Relaxed structures: Ag

In pure Ag, a fraction x of the Ag atoms was replaced by Au. Every composition used one cell of 4 atoms, and the atoms and the lattice relaxed.

AgAu (P4/mmm), relaxed in LDA (VASP):
{"group": "P4/mmm", "cell": {"a": 2.826, "c": 4.083}, "sites": [["Ag", "1d", 0.5, 0.5, 0.5], ["Au", "1a", 0, 0, 0]]}

AgAu3 (Pm-3m), relaxed in LDA (VASP):
{"group": "Pm-3m", "cell": {"a": 4.039}, "sites": [["Ag", "1b", 0.5, 0.5, 0.5], ["Au", "3d", 0, 0, 0.5]]}
